Relaxed structures: SnSiO4

In SnSiO4, every Sn atom was replaced by Ge or Zr. Each began in the structure of SnSiO4, and the atoms and the lattice relaxed within its symmetry.

GeSiO4 (Pmmm), relaxed in PBE (VASP):
{"group": "Pmmm", "cell": {"a": 2.799, "b": 6.166, "c": 6.183}, "sites": [["Ge", "1f", 0.5, 0.5, 0], ["Ge", "1g", 0, 0.5, 0.5], ["O", "2o", 0.5, 0.1839, 0], ["O", "2p", 0.5, 0.2966, 0.5], ["O", "2q", 0, 0, 0.3091], ["O", "2r", 0, 0.5, 0.1952], ["Si", "1a", 0, 0, 0], ["Si", "1d", 0.5, 0, 0.5]]}

ZrSiO4 (Pmmm), unstable to distortion according to a learned potential, relaxed in PBE (VASP):
{"group": "Pmmm", "cell": {"a": 2.992, "b": 6.519, "c": 6.658}, "sites": [["O", "2o", 0.5, 0.1735, 0], ["O", "2p", 0.5, 0.277, 0.5], ["O", "2q", 0, 0, 0.3117], ["O", "2r", 0, 0.5, 0.1986], ["Si", "1a", 0, 0, 0], ["Si", "1d", 0.5, 0, 0.5], ["Zr", "1f", 0.5, 0.5, 0], ["Zr", "1g", 0, 0.5, 0.5]]}

GeSiO4 (Pmmm), held on the lattice of SnSiO4, relaxed in PBE (VASP):
{"group": "Pmmm", "cell": {"a": 2.972, "b": 6.431, "c": 6.551}, "sites": [["Ge", "1f", 0.5, 0.5, 0], ["Ge", "1g", 0, 0.5, 0.5], ["O", "2o", 0.5, 0.1788, 0], ["O", "2p", 0.5, 0.3023, 0.5], ["O", "2q", 0, 0, 0.3167], ["O", "2r", 0, 0.5, 0.1894], ["Si", "1a", 0, 0, 0], ["Si", "1d", 0.5, 0, 0.5]]}
